Crystal record: In2GaAlSb2P2 (P1)

This crystal was modelled from In2GaAlP4 (I-4; itself made from InP by substitution) by replacing 50% of the P by Sb in an ordered pattern.

How was it computed?
We optimised the atoms and lattice with plane-wave r2SCAN in our DFT code. We then ran the hybrid HSE06 (our DFT code) on the result. For comparison we relaxed it with PBEsol (our DFT code).

Computing times, on virtual CPUs of a shared AMD EPYC server
Method | k-points | One run
r2SCAN (our DFT code) | 6×6×6 | 3.1 min on 1 CPU
PBEsol (our DFT code) | 6×6×6 | 2 min on 1 CPU
r2SCAN+SOC (our DFT code) | 6×6×6 | 4.3 min on 4 CPUs
TASK (VASP) | 6×6×6 | not given
HISS+SOC (our DFT code) | 4×4×4 | 11 min on 6 CPUs
HSE06 (our DFT code) | 4×4×4 | 86 s on 2 CPUs
One run is the wall time to compute the 8-atom cell from scratch, at fixed geometry with those k-points, plus any analysis of its bands, orbitals and charges, which differs between methods.

Spin-orbit coupling is left out of the properties listed below, though the crystal holds Sb. The formation energy's elemental references include orthorhombic P.

What does the calculation predict?
Method | Band gap (eV) | Formation energy (eV/atom) | Volume per atom (Å³) | Bulk modulus (GPa)
r2SCAN | 1.03 | −0.341 | 27.02 | n/a
HSE06 | 1.33 | n/a | n/a | n/a
PBEsol | 0.60 | −0.196 | 26.68 | 60

In r2SCAN the gap is direct; the valence edge is mainly Sb p and P p.

What is known of its stability?
At 0 K, r2SCAN finds no imaginary vibration at the zone centre. Its r2SCAN energy of mixing from In2GaAlP4 and In2GaAlSb4 in the I-4 structure is +31 meV/atom.

Where are the atoms?
The crystal is triclinic (P1). Its primitive cell in extended XYZ format, in Å:
8
Lattice="-3.046 2.9846 5.9488 2.9814 -3.0452 5.9468 3.0465 3.0457 -5.9793" pbc="T T T"
Al 2.966 -2.818 5.948
P 1.354 1.51 1.477
P 4.536 1.372 -1.521
Sb 1.618 1.47 7.413
Sb -1.518 1.636 4.463
Ga 0.193 2.984 2.96
In 2.996 2.804 -0.032
In 2.796 -0.033 2.956